Relaxed structures: MgZn3O4

A uniaxial stress strained MgZn3O4 along [001]. Positive strain is tensile. The atoms and the rest of the lattice relaxed, so that the only stress is the imposed one.

MgZn3O4 (P-43m), -3% uniaxial strain along [001], relaxed in PBE (VASP):
{"group": "P-42m", "cell": {"a": 4.679, "c": 4.482}, "sites": [["Mg", "1a", 0, 0, 0], ["O", "4n", 0.2478, 0.2478, 0.2478], ["Zn", "1d", 0.5, 0.5, 0], ["Zn", "2f", 0, 0.5, 0.5]]}

MgZn3O4 (P-43m), -1.5% uniaxial strain along [001], relaxed in PBE (VASP):
{"group": "P-42m", "cell": {"a": 4.65, "c": 4.551}, "sites": [["Mg", "1a", 0, 0, 0], ["O", "4n", 0.2478, 0.2478, 0.2478], ["Zn", "1d", 0.5, 0.5, 0], ["Zn", "2f", 0, 0.5, 0.5]]}

MgZn3O4 (P-43m), +1.5% uniaxial strain along [001], relaxed in PBE (VASP):
{"group": "P-42m", "cell": {"a": 4.591, "c": 4.69}, "sites": [["Mg", "1a", 0, 0, 0], ["O", "4n", 0.2478, 0.2478, 0.2478], ["Zn", "1d", 0.5, 0.5, 0], ["Zn", "2f", 0, 0.5, 0.5]]}

MgZn3O4 (P-43m), +3% uniaxial strain along [001], relaxed in PBE (VASP):
{"group": "P-42m", "cell": {"a": 4.563, "c": 4.759}, "sites": [["Mg", "1a", 0, 0, 0], ["O", "4n", 0.2478, 0.2478, 0.2479], ["Zn", "1d", 0.5, 0.5, 0], ["Zn", "2f", 0, 0.5, 0.5]]}

MgZn3O4 (P-43m), +3% uniaxial strain along [001], other dimensions held, relaxed in PBE (VASP):
{"group": "P-42m", "cell": {"a": 4.62, "c": 4.759}, "sites": [["Mg", "1a", 0, 0, 0], ["O", "4n", 0.248, 0.248, 0.248], ["Zn", "1d", 0.5, 0.5, 0], ["Zn", "2f", 0, 0.5, 0.5]]}
